MgLaZn (P-62m)

The starting structure is a calculated one from the Open Quantum Materials Database.

We optimised the atoms and lattice with plane-wave PBEsol in our DFT code, keeping the symmetry. We then ran r2SCAN+SOC (VASP) on the result. For comparison we relaxed it with the hybrid HSE06 (our DFT code) and the machine-learned potential PET-OMat-S.

Computing times, on virtual CPUs of a shared AMD EPYC server
Method | k-points | One run
PBEsol (our DFT code) | 5×5×7 | 67 s on 1 CPU
r2SCAN (our DFT code) | 5×5×7 | 44 s on 1 CPU
r2SCAN+SOC (VASP) | 5×5×7 | not given
HSE06 (our DFT code) | 5×5×7 | 2.5 min on 6 CPUs
PET-OMat-S | n/a | under 1 s on 1 CPU
One run is the wall time to compute the 9-atom cell from scratch, at fixed geometry with those k-points, plus any analysis of its bands, orbitals and charges, which differs between methods.

HSE06 tends to make a metal's bands too wide and its moments too large, so a GGA is often nearer to measurement. The density of states is a broadened average over interpolated bands, and can be 20% or more from the value at the Fermi level itself.

The crystal is hexagonal (P-62m). Its primitive cell in JSON:
{"lattice_angstrom": [[7.3505, 0.0, 0.0], [-3.6752, 6.3657, 0.0], [0.0, 0.0, 4.6585]], "species": ["Mg", "Mg", "Mg", "Zn", "Zn", "Zn", "La", "La", "La"], "fractional": [[0.0, 0.2386, 0.5], [0.2386, 0.0, 0.5], [0.7614, 0.7614, 0.5], [0.0, 0.0, 0.0], [0.6667, 0.3333, 0.5], [0.3333, 0.6667, 0.5], [0.0, 0.579, 0.0], [0.579, 0.0, 0.0], [0.421, 0.421, 0.0]]}

Property | PBEsol | HSE06 | r2SCAN+SOC | PET-OMat-S
Formation energy (eV/atom) | −0.240 | −0.291 | n/a | −0.267
Volume per atom (Å³) | 24.22 | 25.77 | n/a | 25.62
Bulk modulus (GPa) | n/a | 43 | n/a | 41
Density of states at E_F (states/eV per atom) | 0.91 | 0.72 | 0.81 | n/a
Shear modulus (GPa) | n/a | 21 | n/a | 15
Debye temperature from elasticity (K) | n/a | 230 | n/a | 196

It has no band gap in PBEsol. It has none in HSE06 either. PBEsol in the program GPAW has no result, as it didn't converge within the allowed steps.

At 0 K, PBEsol finds no imaginary vibration at the zone centre.